Computed properties of Cu2IBr (P213)

This crystal was built from Cu2ClBr (P213; itself made from CuBr by substitution) by replacing Cl by I.

LDA: plane-wave DFT (VASP), gave the structure
PBE0: hybrid DFT (VASP), at the LDA geometry
PET-MAD-S 1.6: machine-learned potential, relaxed for itself
MS2: meta-GGA DFT (GPAW), at the LDA geometry

Computing times, on virtual CPUs of a shared server
Method | k-points | One run
LDA (VASP) | 4×4×4 | not given
MS2 (GPAW) | 4×4×4 | 16 min on 8 CPUs
PBE0 (VASP) | 2×2×2 | not given
PET-MAD-S 1.6 | n/a | under 1 s on 1 CPU
One run is the wall time to compute the 16-atom cell from scratch, at fixed geometry with those k-points, plus any analysis of its bands, orbitals and charges, which differs between methods.

Spin-orbit coupling is left out of the properties listed below, though the crystal holds I. The formation energy's elemental references include the Br2 molecule and the I2 molecule.

Property | Method and value
Band gap (eV) | LDA gives 0.48, PBE0 gives 2.76, MS2 gives 0.75
Formation energy (eV/atom) | LDA gives −0.352, PET-MAD-S 1.6 gives −0.280
Volume per atom (Å³) | LDA gives 20.92, PET-MAD-S 1.6 gives 22.81
Bulk modulus (GPa) | PET-MAD-S 1.6 gives 40
Harmonic-mean electron mass (m_e) | LDA gives 0.103
Harmonic-mean hole mass (m_e) | LDA gives 0.37

In LDA the gap is direct. The tight-binding model GFN1-xTB disagrees on the harmonic-mean hole mass, giving 1.42 m_e.

At 0 K, PET-MAD-S 1.6 finds no imaginary vibration at the zone centre.

Cubic, P213 (No. 198), with a = 6.944 Å
I 4a (0.160, 0.340, 0.660)
Cu 4a (0.124, 0.876, 0.376), 4a (0.359, 0.359, 0.359)
Br 4a (0.151, 0.151, 0.151)